Relaxed structures: HfPt3S3Se5

In HfPt3S3Se5, every Pt atom was replaced by Ti or V. Each began in the structure of HfPt3S3Se5, and the atoms and the lattice relaxed within its symmetry.

HfPt3S3Se5 (Pm), relaxed in vdW-DF3-opt1 (Quantum ESPRESSO):
{"group": "Pm", "cell": {"a": 6.227, "b": 3.668, "c": 11.062, "beta": 91.22}, "sites": [["Hf", "1b", 0.5247, 0.5, 0.4907], ["Pt", "1a", 0.0151, 0, 0.0015], ["Pt", "1a", 0.9699, 0, 0.4944], ["Pt", "1b", 0.5069, 0.5, 0.9963], ["S", "1a", 0.3044, 0, 0.3822], ["S", "1a", 0.3374, 0, 0.8882], ["S", "1b", 0.8371, 0.5, 0.3609], ["Se", "1a", 0.6584, 0, 0.6463], ["Se", "1a", 0.6771, 0, 0.117], ["Se", "1b", 0.1393, 0.5, 0.6193], ["Se", "1b", 0.1825, 0.5, 0.1255], ["Se", "1b", 0.8472, 0.5, 0.8778]]}

HfTi3S3Se5 (Pm), relaxed in rVV10 (our DFT code):
{"group": "Pm", "cell": {"a": 6.204, "b": 3.586, "c": 12.024, "beta": 90.12}, "sites": [["Hf", "1b", 0.499, 0.5, 0.5118], ["S", "1a", 0.3215, 0, 0.6272], ["S", "1a", 0.3349, 0, 0.1135], ["S", "1b", 0.8466, 0.5, 0.6215], ["Se", "1a", 0.6682, 0, 0.872], ["Se", "1a", 0.6733, 0, 0.371], ["Se", "1b", 0.1607, 0.5, 0.372], ["Se", "1b", 0.1647, 0.5, 0.8707], ["Se", "1b", 0.8335, 0.5, 0.129], ["Ti", "1a", 0.0048, 0, 0.0021], ["Ti", "1a", 0.9971, 0, 0.5058], ["Ti", "1b", 0.4956, 0.5, 0.0033]]}

HfTi3S3Se5 (Pm), relaxed in vdW-DF3-opt1 (Quantum ESPRESSO):
{"group": "Pm", "cell": {"a": 6.07, "b": 3.509, "c": 11.843, "beta": 90.1}, "sites": [["Hf", "1b", 0.4998, 0.5, 0.5107], ["S", "1a", 0.3212, 0, 0.629], ["S", "1a", 0.3345, 0, 0.1156], ["S", "1b", 0.8463, 0.5, 0.6236], ["Se", "1a", 0.6679, 0, 0.8708], ["Se", "1a", 0.6732, 0, 0.3692], ["Se", "1b", 0.1598, 0.5, 0.3707], ["Se", "1b", 0.1649, 0.5, 0.8693], ["Se", "1b", 0.8334, 0.5, 0.1301], ["Ti", "1a", 0.0044, 0, 0.0018], ["Ti", "1a", 0.999, 0, 0.5063], ["Ti", "1b", 0.4957, 0.5, 0.0029]]}

HfV3S3Se5 (Pm), spin-polarized, relaxed in rVV10 (our DFT code):
{"group": "Pm", "cell": {"a": 6.09, "b": 3.476, "c": 11.953, "beta": 90.2}, "sites": [["Hf", "1b", 0.4998, 0.5, 0.5115], ["S", "1a", 0.3193, 0, 0.6302], ["S", "1a", 0.3364, 0, 0.1192], ["S", "1b", 0.851, 0.5, 0.6225], ["Se", "1a", 0.669, 0, 0.8781], ["Se", "1a", 0.6744, 0, 0.3665], ["Se", "1b", 0.1549, 0.5, 0.3705], ["Se", "1b", 0.1621, 0.5, 0.8676], ["Se", "1b", 0.8332, 0.5, 0.1225], ["V", "1a", 0.027, 0, 0.0055], ["V", "1a", 0.9964, 0, 0.5058], ["V", "1b", 0.4766, 0.5, 0.0001]]}

HfV3S3Se5 (Pm), held on the lattice of HfPt3S3Se5, spin-polarized, relaxed in r2SCAN+D3(BJ) (our DFT code):
{"group": "Pm", "cell": {"a": 6.227, "b": 3.658, "c": 11.456, "beta": 91.13}, "sites": [["Hf", "1b", 0.501, 0.5, 0.4924], ["S", "1a", 0.3195, 0, 0.3759], ["S", "1a", 0.3313, 0, 0.878], ["S", "1b", 0.8448, 0.5, 0.3817], ["Se", "1a", 0.6694, 0, 0.1084], ["Se", "1a", 0.6785, 0, 0.633], ["Se", "1b", 0.156, 0.5, 0.628], ["Se", "1b", 0.1659, 0.5, 0.1311], ["Se", "1b", 0.8316, 0.5, 0.8868], ["V", "1a", 0.0372, 0, 0.9937], ["V", "1a", 0.9993, 0, 0.4935], ["V", "1b", 0.4657, 0.5, 0.9975]]}

HfV3S3Se5 (Pm), held on the lattice of HfPt3S3Se5, spin-polarized, relaxed in rVV10 (our DFT code):
{"group": "Pm", "cell": {"a": 6.363, "b": 3.734, "c": 11.239, "beta": 91.01}, "sites": [["Hf", "1b", 0.4996, 0.5, 0.4901], ["S", "1a", 0.3182, 0, 0.3731], ["S", "1a", 0.3337, 0, 0.8776], ["S", "1b", 0.8455, 0.5, 0.3787], ["Se", "1a", 0.6696, 0, 0.1137], ["Se", "1a", 0.6792, 0, 0.6349], ["Se", "1b", 0.1549, 0.5, 0.63], ["Se", "1b", 0.1651, 0.5, 0.1336], ["Se", "1b", 0.8334, 0.5, 0.8834], ["V", "1a", 0.0385, 0, 0.9923], ["V", "1a", 0.9953, 0, 0.4928], ["V", "1b", 0.467, 0.5, 0.9998]]}
